Relaxed structures: CO2

Films of CO2 with (001) faces were cut to different thicknesses. Each has the bulk's composition, and bare surfaces. The in-plane lattice was held at the bulk's, and all atoms relaxed.

The (001) surface of CO2 (P41212), 8.5 Å film, relaxed in PBE:
18
Lattice="4.0717 0 0 0 4.0717 0 0 0 20.526" pbc="T T F"
O 1.128 0.075 5.998
C 0.726 3.482 6.893
O 3.431 3.206 7.005
O 1.37 2.869 7.92
C 2.782 2.815 8.151
O 2.987 1.414 8.367
O 3.081 3.456 9.338
C 3.279 0.775 9.558
O 0.616 0.894 9.802
O 2.652 1.142 10.724
C 1.243 1.261 10.968
O 1.045 2.651 11.188
O 0.951 0.621 12.159
C 0.746 3.293 12.375
O 3.406 3.239 12.606
O 1.396 2.902 13.521
C 2.762 2.626 13.633
O 3.164 1.961 14.528

The (001) surface of CO2 (P41212), 16.9 Å film, relaxed in PBE:
36
Lattice="4.0717 0 0 0 4.0717 0 0 0 28.9929" pbc="T T F"
O 1.15 0.08 5.986
C 0.749 3.499 6.888
O 3.455 3.22 7.003
O 1.393 2.903 7.925
C 2.805 2.836 8.151
O 2.997 1.433 8.368
O 3.116 3.474 9.336
C 3.298 0.796 9.557
O 0.633 0.937 9.797
O 2.669 1.147 10.728
C 1.264 1.283 10.968
O 1.093 2.682 11.202
O 0.943 0.647 12.146
C 0.773 3.319 12.38
O 3.441 3.171 12.616
O 1.406 2.984 13.554
C 2.809 2.835 13.791
O 2.974 1.434 14.025
O 3.133 3.47 14.968
C 3.298 0.799 15.202
O 0.63 0.948 15.439
O 2.666 1.135 16.376
C 1.262 1.283 16.613
O 1.093 2.683 16.847
O 0.943 0.647 17.791
C 0.772 3.319 18.025
O 3.439 3.183 18.265
O 1.402 2.973 19.196
C 2.809 2.832 19.436
O 2.991 1.438 19.657
O 3.111 3.469 20.625
C 3.303 0.8 20.842
O 0.643 0.867 21.068
O 2.653 1.184 21.99
C 1.287 1.463 22.104
O 0.885 2.116 23.007
